Relaxed structures: TiPt8

Films of TiPt8 with (100) faces were cut to different thicknesses. Each has the bulk's composition, and bare surfaces. The in-plane lattice was held at the bulk's, and all atoms relaxed.

The (100) surface of TiPt8 (I4/mmm), 4.1 Å film, relaxed in r2SCAN:
9
Lattice="3.912 0 0 0 8.3501 0 0 0 15.8338" pbc="T T F"
Pt 0 0 6.641
Pt 0 2.853 6.578
Pt 0 5.497 6.578
Pt 1.956 1.455 7.917
Ti 1.956 4.175 7.917
Pt 1.956 6.895 7.917
Pt 0 0 9.193
Pt 0 2.853 9.255
Pt 0 5.497 9.255

The (100) surface of TiPt8 (I4/mmm), 4.1 Å film, relaxed in PBEsol:
9
Lattice="3.8925 0 0 0 8.2991 0 0 0 15.8338" pbc="T T F"
Pt 0 0 6.636
Pt 0 2.827 6.591
Pt 0 5.472 6.591
Pt 1.946 1.432 7.917
Ti 1.946 4.15 7.917
Pt 1.946 6.867 7.917
Pt 0 0 9.197
Pt 0 2.827 9.242
Pt 0 5.472 9.242

The (100) surface of TiPt8 (I4/mmm), 8.3 Å film, relaxed in r2SCAN:
18
Lattice="3.912 0 0 0 8.3501 0 0 0 19.9836" pbc="T T F"
Pt 0 2.836 6.548
Pt 0 5.514 6.548
Pt 0 0 6.661
Ti 1.956 4.175 7.781
Pt 1.956 1.41 7.939
Pt 1.956 6.94 7.939
Pt 0 2.816 9.207
Pt 0 5.534 9.207
Pt 0 0 9.44
Pt 1.956 4.175 10.544
Pt 1.956 1.359 10.776
Pt 1.956 6.991 10.776
Pt 0 2.765 12.045
Pt 0 5.585 12.045
Ti 0 0 12.202
Pt 1.956 4.175 13.322
Pt 1.956 1.339 13.436
Pt 1.956 7.011 13.436

The (100) surface of TiPt8 (I4/mmm), 8.3 Å film, relaxed in PBEsol:
18
Lattice="3.8925 0 0 0 8.2991 0 0 0 19.9836" pbc="T T F"
Pt 0 2.813 6.579
Pt 0 5.486 6.579
Pt 0 0 6.674
Ti 1.946 4.15 7.812
Pt 1.946 1.403 7.942
Pt 1.946 6.896 7.942
Pt 0 2.799 9.228
Pt 0 5.501 9.228
Pt 0 0 9.424
Pt 1.946 4.15 10.559
Pt 1.946 1.351 10.756
Pt 1.946 6.948 10.756
Pt 0 2.746 12.041
Pt 0 5.553 12.041
Ti 0 0 12.171
Pt 1.946 4.15 13.309
Pt 1.946 1.337 13.405
Pt 1.946 6.963 13.405

The (100) surface of TiPt8 (I4/mmm), 12.4 Å film, relaxed in r2SCAN:
27
Lattice="3.912 0 0 0 8.3501 0 0 0 24.1335" pbc="T T F"
Pt 0 0 6.621
Pt 0 2.846 6.578
Pt 0 5.504 6.578
Ti 1.956 4.175 7.815
Pt 1.956 1.42 7.896
Pt 1.956 6.93 7.896
Pt 0 2.816 9.253
Pt 0 5.534 9.253
Pt 0 0 9.358
Pt 1.956 4.175 10.617
Pt 1.956 1.351 10.73
Pt 1.956 6.999 10.73
Ti 0 0 12.067
Pt 0 2.758 12.067
Pt 0 5.592 12.067
Pt 1.956 1.351 13.403
Pt 1.956 6.999 13.403
Pt 1.956 4.175 13.516
Pt 0 0 14.776
Pt 0 2.816 14.88
Pt 0 5.534 14.88
Pt 1.956 1.42 16.238
Pt 1.956 6.93 16.238
Ti 1.956 4.175 16.318
Pt 0 0 17.513
Pt 0 2.846 17.556
Pt 0 5.504 17.556

The (100) surface of TiPt8 (I4/mmm), 12.4 Å film, relaxed in PBEsol:
27
Lattice="3.8925 0 0 0 8.2991 0 0 0 24.1335" pbc="T T F"
Pt 0 2.822 6.614
Pt 0 5.477 6.614
Pt 0 0 6.651
Ti 1.946 4.15 7.848
Pt 1.946 1.411 7.919
Pt 1.946 6.888 7.919
Pt 0 2.799 9.277
Pt 0 5.501 9.277
Pt 0 0 9.368
Pt 1.946 4.15 10.633
Pt 1.946 1.345 10.734
Pt 1.946 6.954 10.734
Ti 0 0 12.067
Pt 0 2.741 12.067
Pt 0 5.558 12.067
Pt 1.946 1.345 13.399
Pt 1.946 6.954 13.399
Pt 1.946 4.15 13.501
Pt 0 0 14.766
Pt 0 2.799 14.857
Pt 0 5.501 14.857
Pt 1.946 1.411 16.214
Pt 1.946 6.888 16.214
Ti 1.946 4.15 16.285
Pt 0 0 17.483
Pt 0 2.822 17.519
Pt 0 5.477 17.519

The (100) surface of TiPt8 (I4/mmm), 16.6 Å film, relaxed in r2SCAN:
36
Lattice="3.912 0 0 0 8.3501 0 0 0 28.2834" pbc="T T F"
Pt 0 0 6.627
Pt 0 2.842 6.562
Pt 0 5.508 6.562
Ti 1.956 4.175 7.787
Pt 1.956 1.419 7.897
Pt 1.956 6.931 7.897
Pt 0 2.811 9.232
Pt 0 5.539 9.232
Pt 0 0 9.371
Pt 1.956 4.175 10.574
Pt 1.956 1.35 10.749
Pt 1.956 7 10.749
Pt 0 2.751 12.035
Pt 0 5.599 12.035
Ti 0 0 12.076
Pt 1.956 1.35 13.441
Pt 1.956 4.175 13.443
Pt 1.956 7 13.441
Pt 0 0 14.84
Pt 0 2.825 14.842
Pt 0 5.525 14.842
Pt 1.956 1.424 16.249
Ti 1.956 4.175 16.207
Pt 1.956 6.927 16.249
Pt 0 2.825 17.534
Pt 0 5.525 17.534
Pt 0 0 17.71
Pt 1.956 4.175 18.912
Pt 1.956 1.364 19.051
Pt 1.956 6.986 19.051
Pt 0 2.756 20.386
Pt 0 5.594 20.386
Ti 0 0 20.497
Pt 1.956 1.333 21.722
Pt 1.956 4.175 21.656
Pt 1.956 7.017 21.722

The (100) surface of TiPt8 (I4/mmm), 16.6 Å film, relaxed in PBEsol:
36
Lattice="3.8925 0 0 0 8.2991 0 0 0 28.2834" pbc="T T F"
Pt 0 2.818 6.613
Pt 0 5.481 6.613
Pt 0 0 6.664
Ti 1.946 4.15 7.839
Pt 1.946 1.409 7.929
Pt 1.946 6.89 7.929
Pt 0 2.795 9.27
Pt 0 5.504 9.27
Pt 0 0 9.387
Pt 1.946 4.15 10.61
Pt 1.946 1.344 10.76
Pt 1.946 6.955 10.76
Ti 0 0 12.081
Pt 0 2.736 12.052
Pt 0 5.563 12.052
Pt 1.946 1.345 13.441
Pt 1.946 6.955 13.441
Pt 1.946 4.15 13.456
Pt 0 0 14.828
Pt 0 2.805 14.842
Pt 0 5.494 14.842
Pt 1.946 1.414 16.231
Ti 1.946 4.15 16.202
Pt 1.946 6.885 16.231
Pt 0 2.805 17.524
Pt 0 5.494 17.524
Pt 0 0 17.673
Pt 1.946 4.15 18.896
Pt 1.946 1.355 19.014
Pt 1.946 6.944 19.014
Ti 0 0 20.445
Pt 0 2.74 20.354
Pt 0 5.559 20.354
Pt 1.946 4.15 21.619
Pt 1.946 1.331 21.671
Pt 1.946 6.968 21.671
